Crystal record: Pd8CuAgIn6 (I4/mmm)

This crystal was derived from Pd4CuIn3 (P4/mmm) by replacing 50% of the Cu by Au in an ordered pattern, then replacing Au by Ag.

The geometry is from r2SCAN (VASP, 500 eV cutoff) under symmetry constraints. Values from PBEsol (Quantum ESPRESSO) and the machine-learned potential SevenNet-l3i5 follow a separate relaxation.

Computing times, on virtual CPUs of a shared Intel Xeon server
Method | k-points | One run
r2SCAN (VASP) | 6×6×6 | not given
PBEsol (Quantum ESPRESSO) | 6×6×6 | 7.6 min on 16 CPUs
SevenNet-l3i5 | n/a | 1.3 s on 1 CPU
One run is the wall time to compute the 16-atom cell from scratch, at fixed geometry with those k-points, plus any analysis of its bands, orbitals and charges, which differs between methods.

The density of states is a broadened average over interpolated bands, and can be 20% or more from the value at the Fermi level itself.

The crystal is tetragonal (I4/mmm). Its primitive cell in extended XYZ format, in Å:
16
Lattice="-4.6165 0 0 0 0 4.6165 2.3083 12.6137 -2.3083" pbc="T T T"
Ag 0 0 2.308
Cu -2.308 0 0
Pd 0 1.491 0
Pd -2.308 1.491 2.308
Pd 0 11.122 0
Pd -2.308 11.122 2.308
Pd 0 4.657 0
Pd -2.308 4.657 2.308
Pd 0 7.957 0
Pd -2.308 7.957 2.308
In 0 6.312 2.308
In -2.308 6.302 0
In 0 3.018 2.308
In -2.308 2.984 0
In 0 9.629 2.308
In -2.308 9.596 0

Formation energy (eV/atom): r2SCAN gives −0.459, PBEsol gives −0.443, SevenNet-l3i5 gives −0.440
Volume per atom (Å³): r2SCAN gives 16.80, PBEsol gives 16.36, SevenNet-l3i5 gives 17.39
Density of states within 0.4 eV of E_F (states/eV per atom): r2SCAN gives 0.33, PBEsol gives 0.35

It has no band gap in r2SCAN.

At 0 K, SevenNet-l3i5 finds almost no stiffness against one strain.